Computed properties of Au5Cl4Br (I4/mmm)

This crystal was built from Ag5Cl4Br (I4/mmm; itself made from AgCl by substitution) by replacing Ag by Au.

How was it computed?
PBEsol: plane-wave DFT, gave the structure
PBEsol0: hybrid DFT, at the PBEsol geometry
r2SCAN: meta-GGA DFT, relaxed for itself

Computing times, on virtual CPUs of a shared Intel Xeon (Granite Rapids) server
Method | k-points | One run
PBEsol | 6×6×6 | 60 s on 1 CPU
r2SCAN | 6×6×6 | 34 s on 1 CPU
PBEsol0 | 4×4×4 | 3.6 min on 6 CPUs
One run is the wall time to compute the 10-atom cell from scratch, at fixed geometry with those k-points, plus any analysis of its bands, orbitals and charges, which differs between methods.

A machine-learned potential finds that this structure, once disturbed, distorts and gains at least 226 meV per atom. The formation energy's elemental references include the Br2 molecule.

Where are the atoms?
The crystal is tetragonal, I4/mmm (No. 139), with a = 4.248 Å, c = 24.580 Å. Its sites are Cl 4e (0, 0, 0.1012), 4e (0, 0, 0.2966); Br 2b (0, 0, 1/2); Au 2a (0, 0, 0), 4e (0, 0, 0.3958), 4e (0, 0, 0.1988).

What is known of its stability?
At 0 K, PBEsol finds it unstable, with imaginary vibration at the zone centre (down to 45i cm⁻¹). In PBEsol it is unstable against its elements.

What does the calculation predict?
Method | Band gap (eV) | Formation energy (eV/atom) | Volume per atom (Å³) | Highest TO phonon at Γ (cm⁻¹)
PBEsol | 0.00 | 0.180 | 22.18 | 274
PBEsol0 | 0.77 | n/a | n/a | n/a
r2SCAN | 0.12 | 0.037 | 25.67 | n/a

It has no band gap in PBEsol. The machine-learned potential PET-OMat-S has no result, as it relaxes the crystal to another structure.